Relaxed structures: BeO

Biaxial strain was applied to BeO in the (0001) plane. Positive strain is tensile. The atoms and the rest of the lattice relaxed, so that the only stress is the imposed one.

BeO (P63mc), -0.5% biaxial strain in the (0001) plane, relaxed in PBEsol (Quantum ESPRESSO):
{"group": "P6_3mc", "cell": {"a": 2.681, "c": 4.384}, "sites": [["Be", "2b", "1/3", "2/3", 0.0003], ["O", "2b", "1/3", "2/3", 0.3772]]}

BeO (P63mc), -0.5% biaxial strain in the (0001) plane, relaxed in PBE (VASP):
{"group": "P6_3mc", "cell": {"a": 2.699, "c": 4.414}, "sites": [["Be", "2b", "1/3", "2/3", 0.0002], ["O", "2b", "1/3", "2/3", 0.3773]]}

BeO (P63mc), -0.5% biaxial strain in the (0001) plane, relaxed in r2SCAN (VASP):
{"group": "P6_3mc", "cell": {"a": 2.681, "c": 4.383}, "sites": [["Be", "2b", "1/3", "2/3", 0.0001], ["O", "2b", "1/3", "2/3", 0.3774]]}

BeO (P63mc), -1% biaxial strain in the (0001) plane, relaxed in PBEsol (Quantum ESPRESSO):
{"group": "P6_3mc", "cell": {"a": 2.668, "c": 4.392}, "sites": [["Be", "2b", "1/3", "2/3", 0.0007], ["O", "2b", "1/3", "2/3", 0.3768]]}

BeO (P63mc), -1% biaxial strain in the (0001) plane, relaxed in PBE (VASP):
{"group": "P6_3mc", "cell": {"a": 2.685, "c": 4.421}, "sites": [["Be", "2b", "1/3", "2/3", 0.0005], ["O", "2b", "1/3", "2/3", 0.377]]}

BeO (P63mc), -1% biaxial strain in the (0001) plane, relaxed in r2SCAN (VASP):
{"group": "P6_3mc", "cell": {"a": 2.667, "c": 4.391}, "sites": [["Be", "2b", "1/3", "2/3", 0.0004], ["O", "2b", "1/3", "2/3", 0.3771]]}

BeO (P63mc), -1.5% biaxial strain in the (0001) plane, relaxed in PBEsol (Quantum ESPRESSO):
{"group": "P6_3mc", "cell": {"a": 2.654, "c": 4.401}, "sites": [["Be", "2b", "1/3", "2/3", 0.0011], ["O", "2b", "1/3", "2/3", 0.3764]]}

BeO (P63mc), -1.5% biaxial strain in the (0001) plane, relaxed in PBE (VASP):
{"group": "P6_3mc", "cell": {"a": 2.672, "c": 4.429}, "sites": [["Be", "2b", "1/3", "2/3", 0.0009], ["O", "2b", "1/3", "2/3", 0.3766]]}

BeO (P63mc), -1.5% biaxial strain in the (0001) plane, relaxed in r2SCAN (VASP):
{"group": "P6_3mc", "cell": {"a": 2.654, "c": 4.398}, "sites": [["Be", "2b", "1/3", "2/3", 0.0008], ["O", "2b", "1/3", "2/3", 0.3767]]}

BeO (P63mc), -1.5% biaxial strain in the (0001) plane, other dimensions held, relaxed in PBEsol (Quantum ESPRESSO):
{"group": "P6_3mc", "cell": {"a": 2.654, "c": 4.376}, "sites": [["Be", "2b", "1/3", "2/3", 0.0008], ["O", "2b", "1/3", "2/3", 0.3767]]}

BeO (P63mc), -1.5% biaxial strain in the (0001) plane, other dimensions held, relaxed in PBE (VASP):
{"group": "P6_3mc", "cell": {"a": 2.672, "c": 4.406}, "sites": [["Be", "2b", "1/3", "2/3", 0.0007], ["O", "2b", "1/3", "2/3", 0.3768]]}

BeO (P63mc), -1.5% biaxial strain in the (0001) plane, other dimensions held, relaxed in r2SCAN (VASP):
{"group": "P6_3mc", "cell": {"a": 2.654, "c": 4.376}, "sites": [["Be", "2b", "1/3", "2/3", 0.0006], ["O", "2b", "1/3", "2/3", 0.3769]]}
